Relaxed structures: SrCoO3

Biaxial strain was applied to SrCoO3 in the (001) plane. Positive strain is tensile. Indices refer to the conventional cell of the ordered crystal (Pm-3m). The atoms and the rest of the lattice relaxed, so that the only stress is the imposed one.

SrCoO3 (Pm-3m), spin-polarized, unstable to distortion according to a learned potential, relaxed in rSCAN (VASP):
{"group": "Pm-3m", "cell": {"a": 3.792}, "sites": [["Co", "1a", 0, 0, 0], ["O", "3d", 0, 0, 0.5], ["Sr", "1b", 0.5, 0.5, 0.5]]}

SrCoO3 (Pm-3m), -1% biaxial strain in the (001) plane, spin-polarized, relaxed in PBEsol (VASP):
{"group": "P4/mmm", "cell": {"a": 3.739, "c": 3.825}, "sites": [["Co", "1a", 0, 0, 0], ["O", "1b", 0, 0, 0.5], ["O", "2f", 0, 0.5, 0], ["Sr", "1d", 0.5, 0.5, 0.5]]}

SrCoO3 (Pm-3m), -1% biaxial strain in the (001) plane, spin-polarized, relaxed in rSCAN (VASP):
{"group": "P4/mmm", "cell": {"a": 3.754, "c": 3.854}, "sites": [["Co", "1a", 0, 0, 0], ["O", "1b", 0, 0, 0.5], ["O", "2f", 0, 0.5, 0], ["Sr", "1d", 0.5, 0.5, 0.5]]}

SrCoO3 (Pm-3m), -2% biaxial strain in the (001) plane, spin-polarized, relaxed in PBEsol (VASP):
{"group": "P4/mmm", "cell": {"a": 3.701, "c": 3.874}, "sites": [["Co", "1a", 0, 0, 0], ["O", "1b", 0, 0, 0.5], ["O", "2f", 0, 0.5, 0], ["Sr", "1d", 0.5, 0.5, 0.5]]}

SrCoO3 (Pm-3m), -2% biaxial strain in the (001) plane, spin-polarized, relaxed in rSCAN (VASP):
{"group": "P4/mmm", "cell": {"a": 3.716, "c": 3.904}, "sites": [["Co", "1a", 0, 0, 0], ["O", "1b", 0, 0, 0.5], ["O", "2f", 0, 0.5, 0], ["Sr", "1d", 0.5, 0.5, 0.5]]}

SrCoO3 (Pm-3m), -3% biaxial strain in the (001) plane, spin-polarized, relaxed in PBEsol (VASP):
{"group": "P4/mmm", "cell": {"a": 3.663, "c": 3.923}, "sites": [["Co", "1a", 0, 0, 0], ["O", "1b", 0, 0, 0.5], ["O", "2f", 0, 0.5, 0], ["Sr", "1d", 0.5, 0.5, 0.5]]}

SrCoO3 (Pm-3m), -3% biaxial strain in the (001) plane, spin-polarized, relaxed in rSCAN (VASP):
{"group": "P4/mmm", "cell": {"a": 3.678, "c": 3.96}, "sites": [["Co", "1a", 0, 0, 0], ["O", "1b", 0, 0, 0.5], ["O", "2f", 0, 0.5, 0], ["Sr", "1d", 0.5, 0.5, 0.5]]}

SrCoO3 (Pm-3m), -3% biaxial strain in the (001) plane, other dimensions held, spin-polarized, relaxed in PBEsol (VASP):
{"group": "P4/mmm", "cell": {"a": 3.663, "c": 3.777}, "sites": [["Co", "1a", 0, 0, 0], ["O", "1b", 0, 0, 0.5], ["O", "2f", 0, 0.5, 0], ["Sr", "1d", 0.5, 0.5, 0.5]]}

SrCoO3 (Pm-3m), -3% biaxial strain in the (001) plane, other dimensions held, spin-polarized, relaxed in rSCAN (VASP):
{"group": "P4/mmm", "cell": {"a": 3.678, "c": 3.792}, "sites": [["Co", "1a", 0, 0, 0], ["O", "1b", 0, 0, 0.5], ["O", "2f", 0, 0.5, 0], ["Sr", "1d", 0.5, 0.5, 0.5]]}
